Zr4H5 (P-42m)

This crystal was derived from Ti4H5 (P-42m) by replacing Ti by Zr.

Method
The geometry is from PBE (GPAW, 550 eV cutoff) under symmetry constraints. Values from the machine-learned potential PET-OMat-S follow a separate relaxation.

Computing times, on virtual CPUs of a shared server
Method | k-points | One run
PBE (GPAW) | 7×7×7 | 1.8 min on 2 CPUs
TPSS (VASP) | 7×7×7 | not given
PET-OMat-S | n/a | under 1 s on 1 CPU
One run is the wall time to compute the 9-atom cell from scratch, at fixed geometry with those k-points, plus any analysis of its bands, orbitals and charges, which differs between methods.

The density of states is a broadened average over interpolated bands, and can be 20% or more from the value at the Fermi level itself.

Structure
data_Zr4H5
_symmetry_space_group_name_H-M 'P-42m'
_symmetry_Int_Tables_number 111
_cell_length_a 4.613
_cell_length_b 4.613
_cell_length_c 4.988
_cell_angle_alpha 90
_cell_angle_beta 90
_cell_angle_gamma 90
loop_
_atom_site_label
_atom_site_fract_x
_atom_site_fract_y
_atom_site_fract_z
H1 0 0.5 0.5
H2 0 0.5 0
H3 0 0 0.5
Zr1 0.2555 0.2555 0.2462

Stability
At 0 K, PET-OMat-S finds almost no stiffness against one strain.

Properties
Property | Method and value
Formation energy (eV/atom) | PBE gives −0.475, PET-OMat-S gives −0.489
Volume per atom (Å³) | PBE gives 11.79, PET-OMat-S gives 11.85
Density of states at E_F (states/eV per atom) | PBE gives 0.48

It has no band gap in PBE, and the states at the Fermi level are mainly Zr d.